Crystal record: Cd2Sn2Sb3P (C2)

Cd2Sn2Sb3P was built from ZnGeP2 (I-42d) by replacing 75% of the P by Sb in an ordered pattern, then replacing Zn by Cd, then replacing Ge by Sn.

Method
We optimised the atoms and lattice with plane-wave PBEsol in our DFT code, keeping the symmetry. We then ran the hybrid HSE06 (our DFT code) on the result. For comparison we relaxed it with the machine-learned potential PET-MAD-S 1.6.

Computing times, on virtual CPUs of a shared AMD EPYC server
Method | k-points | One run
PBEsol (our DFT code) | 8×8×8 | 3.1 min on 2 CPUs
r2SCAN (VASP) | 8×8×8 | not given
HISS (our DFT code) | 5×5×5 | 1.8 min on 6 CPUs
HSE06 (our DFT code) | 8×8×8 | 1.7 min on 16 CPUs
PET-MAD-S 1.6 | n/a | under 1 s on 1 CPU
One run is the wall time to compute the 8-atom cell from scratch, at fixed geometry with those k-points, plus any analysis of its bands, orbitals and charges, which differs between methods.

Spin-orbit coupling is left out of the properties listed below, though the crystal holds Sb. The formation energy's elemental references include orthorhombic P.

Structure
data_Cd2Sn2Sb3P
_symmetry_space_group_name_H-M 'C2'
_symmetry_Int_Tables_number 5
_cell_length_a 13.962
_cell_length_b 6.385
_cell_length_c 6.321
_cell_angle_alpha 90
_cell_angle_beta 116.01
_cell_angle_gamma 90
loop_
_atom_site_label
_atom_site_fract_x
_atom_site_fract_y
_atom_site_fract_z
Sb1 0.2504 0.6313 0.2391
Sb2 0 0.126 0
P1 0 0.6168 0.5
Cd1 0.3857 0.3555 0.1606
Sn1 0.1212 0.3919 0.3839

Properties
Property | Method and value
Band gap (eV) | PBEsol gives 0.00, HSE06 gives 0.34
Formation energy (eV/atom) | PBEsol gives −0.005, PET-MAD-S 1.6 gives −0.096
Volume per atom (Å³) | PBEsol gives 31.65, PET-MAD-S 1.6 gives 32.27
Bulk modulus (GPa) | PET-MAD-S 1.6 gives 45
Harmonic-mean electron mass (m_e) | HSE06 gives 0.029

It has no band gap in PBEsol. The hybrid HISS in our DFT code disagrees on the band gap, giving 0.62 eV.

Stability
At 0 K, PET-MAD-S 1.6 finds no imaginary vibration in a supercell of 64 atoms.